Relaxed structures: Ir3Zn

In Ir3Zn, one Zn atom in 8 was replaced by Ga, Ag or Cd. All runs used one cell of 32 atoms, in which the atoms and the lattice relaxed.

Ir3Zn (I4/mmm), relaxed in r2SCAN+SOC:
{"group": "I4/mmm", "cell": {"a": 3.838, "c": 7.598}, "sites": [["Ir", "2a", 0, 0, 0], ["Ir", "4d", 0, 0.5, 0.25], ["Zn", "2b", 0, 0, 0.5]]}

Ir3Zn (I4/mmm), relaxed in HSE06:
{"group": "I4/mmm", "cell": {"a": 3.839, "c": 7.524}, "sites": [["Ir", "2a", 0, 0, 0], ["Ir", "4d", 0, 0.5, 0.25], ["Zn", "2b", 0, 0, 0.5]]}

Ga substituting for Zn in Ir3Zn (I4/mmm), 1 in 8, relaxed in r2SCAN:
{"group": "I4/mmm", "cell": {"a": 7.692, "c": 15.139}, "sites": [["Ga", "2a", 0, 0, 0], ["Ir", "4d", 0, 0.5, 0.25], ["Ir", "4e", 0, 0, 0.2501], ["Ir", "8h", 0.2499, 0.2499, 0.5], ["Ir", "16n", 0, 0.2503, 0.375], ["Ir", "16n", 0, 0.2504, 0.1251], ["Zn", "2b", 0, 0, 0.5], ["Zn", "4c", 0, 0.5, 0], ["Zn", "8f", 0.25, 0.25, 0.25]]}

Ga substituting for Zn in Ir3Zn (I4/mmm), 1 in 8, relaxed in PBEsol:
{"group": "I4/mmm", "cell": {"a": 7.658, "c": 15.099}, "sites": [["Ga", "2a", 0, 0, 0], ["Ir", "4d", 0, 0.5, 0.25], ["Ir", "4e", 0, 0, 0.2501], ["Ir", "8h", 0.2498, 0.2498, 0.5], ["Ir", "16n", 0, 0.2502, 0.375], ["Ir", "16n", 0, 0.2504, 0.1252], ["Zn", "2b", 0, 0, 0.5], ["Zn", "4c", 0, 0.5, 0], ["Zn", "8f", 0.25, 0.25, 0.25]]}

Ga substituting for Zn in Ir3Zn (I4/mmm), 1 in 8, relaxed in r2SCAN+SOC:
{"group": "I4/mmm", "cell": {"a": 7.687, "c": 15.179}, "sites": [["Ga", "2a", 0, 0, 0], ["Ir", "4d", 0, 0.5, 0.25], ["Ir", "4e", 0, 0, 0.2501], ["Ir", "8h", 0.2499, 0.2499, 0.5], ["Ir", "16n", 0, 0.2502, 0.375], ["Ir", "16n", 0, 0.2503, 0.1252], ["Zn", "2b", 0, 0, 0.5], ["Zn", "4c", 0, 0.5, 0], ["Zn", "8f", 0.25, 0.25, 0.25]]}

Ga substituting for Zn in Ir3Zn (I4/mmm), 1 in 8, relaxed in HSE06:
{"group": "I4/mmm", "cell": {"a": 7.693, "c": 15.009}, "sites": [["Ga", "2a", 0, 0, 0], ["Ir", "4d", 0, 0.5, 0.25], ["Ir", "4e", 0, 0, 0.25], ["Ir", "8h", 0.2498, 0.2498, 0.5], ["Ir", "16n", 0, 0.2502, 0.125], ["Ir", "16n", 0, 0.2503, 0.3749], ["Zn", "2b", 0, 0, 0.5], ["Zn", "4c", 0, 0.5, 0], ["Zn", "8f", 0.25, 0.25, 0.25]]}

Ag substituting for Zn in Ir3Zn (I4/mmm), 1 in 8, relaxed in r2SCAN:
{"group": "I4/mmm", "cell": {"a": 7.691, "c": 15.226}, "sites": [["Ag", "2a", 0, 0, 0], ["Ir", "4d", 0, 0.5, 0.25], ["Ir", "4e", 0, 0, 0.2497], ["Ir", "8h", 0.2474, 0.2474, 0.5], ["Ir", "16n", 0, 0.249, 0.375], ["Ir", "16n", 0, 0.2527, 0.1262], ["Zn", "2b", 0, 0, 0.5], ["Zn", "4c", 0, 0.5, 0], ["Zn", "8f", 0.25, 0.25, 0.25]]}

Ag substituting for Zn in Ir3Zn (I4/mmm), 1 in 8, relaxed in PBEsol:
{"group": "I4/mmm", "cell": {"a": 7.657, "c": 15.177}, "sites": [["Ag", "2a", 0, 0, 0], ["Ir", "4d", 0, 0.5, 0.25], ["Ir", "4e", 0, 0, 0.2498], ["Ir", "8h", 0.2478, 0.2478, 0.5], ["Ir", "16n", 0, 0.249, 0.375], ["Ir", "16n", 0, 0.2525, 0.1261], ["Zn", "2b", 0, 0, 0.5], ["Zn", "4c", 0, 0.5, 0], ["Zn", "8f", 0.25, 0.25, 0.25]]}

Ag substituting for Zn in Ir3Zn (I4/mmm), 1 in 8, relaxed in r2SCAN+SOC:
{"group": "I4/mmm", "cell": {"a": 7.689, "c": 15.254}, "sites": [["Ag", "2a", 0, 0, 0], ["Ir", "4d", 0, 0.5, 0.25], ["Ir", "4e", 0, 0, 0.2497], ["Ir", "8h", 0.2473, 0.2473, 0.5], ["Ir", "16n", 0, 0.2489, 0.3749], ["Ir", "16n", 0, 0.2527, 0.1261], ["Zn", "2b", 0, 0, 0.5], ["Zn", "4c", 0, 0.5, 0], ["Zn", "8f", 0.25, 0.25, 0.25]]}

Ag substituting for Zn in Ir3Zn (I4/mmm), 1 in 8, relaxed in HSE06:
{"group": "I4/mmm", "cell": {"a": 7.686, "c": 15.113}, "sites": [["Ag", "2a", 0, 0, 0], ["Ir", "4d", 0, 0.5, 0.25], ["Ir", "4e", 0, 0, 0.2497], ["Ir", "8h", 0.2475, 0.2475, 0.5], ["Ir", "16n", 0, 0.2489, 0.375], ["Ir", "16n", 0, 0.2525, 0.126], ["Zn", "2b", 0, 0, 0.5], ["Zn", "4c", 0, 0.5, 0], ["Zn", "8f", 0.25, 0.25, 0.25]]}

Cd substituting for Zn in Ir3Zn (I4/mmm), 1 in 8, relaxed in r2SCAN:
{"group": "I4/mmm", "cell": {"a": 7.708, "c": 15.219}, "sites": [["Cd", "2a", 0, 0, 0], ["Ir", "4d", 0, 0.5, 0.25], ["Ir", "4e", 0, 0, 0.2498], ["Ir", "8h", 0.246, 0.246, 0.5], ["Ir", "16n", 0, 0.2491, 0.3747], ["Ir", "16n", 0, 0.2535, 0.1268], ["Zn", "2b", 0, 0, 0.5], ["Zn", "4c", 0, 0.5, 0], ["Zn", "8f", 0.25, 0.25, 0.25]]}

Cd substituting for Zn in Ir3Zn (I4/mmm), 1 in 8, relaxed in PBEsol:
{"group": "I4/mmm", "cell": {"a": 7.673, "c": 15.172}, "sites": [["Cd", "2a", 0, 0, 0], ["Ir", "4d", 0, 0.5, 0.25], ["Ir", "4e", 0, 0, 0.2498], ["Ir", "8h", 0.2461, 0.2461, 0.5], ["Ir", "16n", 0, 0.2491, 0.3747], ["Ir", "16n", 0, 0.2534, 0.1267], ["Zn", "2b", 0, 0, 0.5], ["Zn", "4c", 0, 0.5, 0], ["Zn", "8f", 0.25, 0.25, 0.25]]}

Cd substituting for Zn in Ir3Zn (I4/mmm), 1 in 8, relaxed in r2SCAN+SOC:
{"group": "I4/mmm", "cell": {"a": 7.704, "c": 15.254}, "sites": [["Cd", "2a", 0, 0, 0], ["Ir", "4d", 0, 0.5, 0.25], ["Ir", "4e", 0, 0, 0.2498], ["Ir", "8h", 0.2459, 0.2459, 0.5], ["Ir", "16n", 0, 0.2491, 0.3747], ["Ir", "16n", 0, 0.2535, 0.1268], ["Zn", "2b", 0, 0, 0.5], ["Zn", "4c", 0, 0.5, 0], ["Zn", "8f", 0.25, 0.25, 0.25]]}

Cd substituting for Zn in Ir3Zn (I4/mmm), 1 in 8, relaxed in HSE06:
{"group": "I4/mmm", "cell": {"a": 7.705, "c": 15.1}, "sites": [["Cd", "2a", 0, 0, 0], ["Ir", "4d", 0, 0.5, 0.25], ["Ir", "4e", 0, 0, 0.2498], ["Ir", "8h", 0.2464, 0.2464, 0.5], ["Ir", "16n", 0, 0.249, 0.3748], ["Ir", "16n", 0, 0.2535, 0.1267], ["Zn", "2b", 0, 0, 0.5], ["Zn", "4c", 0, 0.5, 0], ["Zn", "8f", 0.25, 0.25, 0.25]]}
